Crystal record: Sr4RuIrO8 (C2/m)

The starting structure is that of Sr2IrO4 (I4/mmm), with half of the Ir replaced by Ru in one ordered arrangement.

VASP relaxed the cell in PBEsol, with PBE PAW potentials (O, Sr_sv, Ru_pv, Ir), a 520 eV cutoff, Gaussian smearing of 0.1 eV. That geometry also served for r2SCAN (VASP). A copy was also relaxed with the machine-learned potential SevenNet-0.

Computing times, on virtual CPUs of a shared server
Method | k-points | One run
PBEsol (VASP) | 9×9×5 | 7 min on 16 CPUs
r2SCAN (VASP) | 9×9×5 | 20 min on 16 CPUs
SevenNet-0 | n/a | under 1 s on 1 CPU
One run is the wall time to compute the 14-atom cell from scratch, at fixed geometry with those k-points, plus any analysis of its bands, orbitals and charges, which differs between methods.

A machine-learned potential finds that this structure, once disturbed, distorts and gains at least 18 meV per atom. PBEsol often misses the gap of magnetic compounds like this one. The spins were started parallel, and another order may lie lower.

data_Sr4RuIrO8
_symmetry_space_group_name_H-M 'C2/m'
_symmetry_Int_Tables_number 12
_cell_length_a 13.211
_cell_length_b 3.877
_cell_length_c 7.747
_cell_angle_alpha 90
_cell_angle_beta 107.07
_cell_angle_gamma 90
loop_
_atom_site_label
_atom_site_fract_x
_atom_site_fract_y
_atom_site_fract_z
O1 0 0.5 0
O2 0.0016 0 0.2496
O3 0.163 0 0.5826
O4 0.1625 0 0.08
O5 0 0.5 0.5
Sr1 0.6467 0 0.3218
Sr2 0.3536 0 0.1753
Ru1 0 0 0
Ir1 0 0 0.5

Property | Method and value
Formation energy (eV/atom) | PBEsol gives −2.133, SevenNet-0 gives −2.037
Spin moment per atom (μB) | PBEsol gives 0.10, r2SCAN gives 0.22
Volume per atom (Å³) | PBEsol gives 13.55, SevenNet-0 gives 14.21
Bulk modulus (GPa) | SevenNet-0 gives 117

It has no band gap in PBEsol, and the states at the Fermi level are mainly Ru d, O p and Ir d.

At 0 K, SevenNet-0 finds it unstable, with imaginary vibration in a supercell of 56 atoms (down to 161i cm⁻¹).